Relaxed structures: Sr4IrAu

Films of Sr4IrAu with (101) faces were cut to different thicknesses. Each has the bulk's composition, and bare surfaces. Indices refer to the conventional cell of the ordered crystal (P4/mmm). On the cubic axes of the simpler crystal in which Ir and Au aren't told apart, (101) is of the type {111}. The in-plane lattice was held at the bulk's, and all atoms relaxed.

The (101) surface of Sr4IrAu (P4/mmm), 4.2 Å film, relaxed in r2SCAN:
6
Lattice="9.1013 0 0 0 5.2195 0 0 0 15.2287" pbc="T T F"
Sr 5.043 2.61 6.183
Sr 8.803 0 6.562
Ir 6.108 0 7.614
Au 1.557 2.61 7.614
Sr 3.413 0 8.667
Sr 7.173 2.61 9.046

The (101) surface of Sr4IrAu (P4/mmm), 4.2 Å film, relaxed in PBEsol:
6
Lattice="8.9926 0 0 0 5.1571 0 0 0 15.2287" pbc="T T F"
Sr 4.956 2.579 6.217
Sr 8.713 0 6.571
Ir 6.035 0 7.614
Au 1.539 2.579 7.614
Sr 3.357 0 8.658
Sr 7.114 2.579 9.012

The (101) surface of Sr4IrAu (P4/mmm), 8.5 Å film, relaxed in r2SCAN:
12
Lattice="9.1013 0 0 0 5.2195 0 0 0 19.454" pbc="T T F"
Sr 5.007 2.61 6.324
Sr 8.772 0 6.358
Au 1.516 2.61 7.477
Ir 6.156 0 7.729
Sr 3.235 0 8.559
Sr 7.534 2.61 8.802
Sr 1.689 2.61 10.652
Sr 5.988 0 10.895
Ir 3.067 0 11.725
Au 7.706 2.61 11.977
Sr 0.451 0 13.096
Sr 4.215 2.61 13.13

The (101) surface of Sr4IrAu (P4/mmm), 8.5 Å film, relaxed in PBEsol:
12
Lattice="8.9926 0 0 0 5.1571 0 0 0 19.454" pbc="T T F"
Sr 8.68 0 6.402
Sr 4.93 2.579 6.388
Au 1.495 2.579 7.495
Ir 6.083 0 7.758
Sr 3.183 0 8.579
Sr 7.455 2.579 8.809
Sr 1.657 2.579 10.645
Sr 5.929 0 10.875
Ir 3.03 0 11.696
Au 7.617 2.579 11.959
Sr 0.432 0 13.052
Sr 4.183 2.579 13.066

The (101) surface of Sr4IrAu (P4/mmm), 12.7 Å film, relaxed in r2SCAN:
18
Lattice="9.1013 0 0 0 5.2195 0 0 0 23.6792" pbc="T T F"
Sr 8.762 0 6.256
Sr 4.956 2.61 6.29
Au 1.533 2.61 7.481
Ir 6.134 0 7.644
Sr 3.195 0 8.535
Sr 7.572 2.61 8.679
Sr 1.749 2.61 10.725
Sr 5.983 0 10.761
Ir 3.115 0 11.84
Au 7.665 2.61 11.84
Sr 0.246 0 12.919
Sr 4.48 2.61 12.954
Sr 7.758 2.61 15
Sr 3.034 0 15.144
Ir 0.095 0 16.035
Au 4.696 2.61 16.198
Sr 6.568 0 17.424
Sr 1.273 2.61 17.389

The (101) surface of Sr4IrAu (P4/mmm), 12.7 Å film, relaxed in PBEsol:
18
Lattice="8.9926 0 0 0 5.1571 0 0 0 23.6792" pbc="T T F"
Sr 8.674 0 6.333
Sr 4.879 2.579 6.377
Au 1.515 2.579 7.526
Ir 6.061 0 7.701
Sr 3.146 0 8.585
Sr 7.491 2.579 8.714
Sr 1.719 2.579 10.745
Sr 5.92 0 10.771
Ir 3.077 0 11.84
Au 7.574 2.579 11.84
Sr 0.234 0 12.909
Sr 4.435 2.579 12.935
Sr 7.657 2.579 14.965
Sr 3.009 0 15.094
Ir 0.094 0 15.978
Au 4.64 2.579 16.154
Sr 6.473 0 17.347
Sr 1.276 2.579 17.302

The (101) surface of Sr4IrAu (P4/mmm), 16.9 Å film, relaxed in r2SCAN:
24
Lattice="9.1013 0 0 0 5.2195 0 0 0 27.9044" pbc="T T F"
Sr 8.77 0 6.24
Sr 4.943 2.61 6.27
Au 1.526 2.61 7.46
Ir 6.131 0 7.618
Sr 3.182 0 8.52
Sr 7.571 2.61 8.654
Sr 5.996 0 10.708
Sr 1.721 2.61 10.711
Ir 3.098 0 11.786
Au 7.672 2.61 11.839
Sr 4.519 2.61 12.846
Sr 0.208 0 12.901
Sr 3.028 0 15.003
Sr 7.818 2.61 15.059
Ir 0.137 0 16.118
Au 4.665 2.61 16.066
Sr 6.341 0 17.196
Sr 1.514 2.61 17.193
Sr 4.766 2.61 19.25
Sr 0.054 0 19.385
Ir 6.207 0 20.287
Au 1.71 2.61 20.445
Sr 7.394 2.61 21.634
Sr 3.568 0 21.664

The (101) surface of Sr4IrAu (P4/mmm), 16.9 Å film, relaxed in PBEsol:
24
Lattice="8.9926 0 0 0 5.1571 0 0 0 27.9044" pbc="T T F"
Sr 8.677 0 6.342
Sr 4.868 2.579 6.382
Au 1.505 2.579 7.526
Ir 6.055 0 7.699
Sr 3.133 0 8.591
Sr 7.488 2.579 8.716
Sr 5.929 0 10.746
Sr 1.692 2.579 10.751
Ir 3.058 0 11.813
Au 7.58 2.579 11.867
Sr 0.198 0 12.919
Sr 4.47 2.579 12.853
Sr 2.999 0 14.985
Sr 7.72 2.579 15.051
Au 4.609 2.579 16.037
Ir 0.139 0 16.091
Sr 6.26 0 17.159
Sr 1.505 2.579 17.153
Sr 4.702 2.579 19.189
Sr 0.064 0 19.314
Ir 6.135 0 20.205
Au 1.692 2.579 20.379
Sr 7.322 2.579 21.523
Sr 3.512 0 21.563
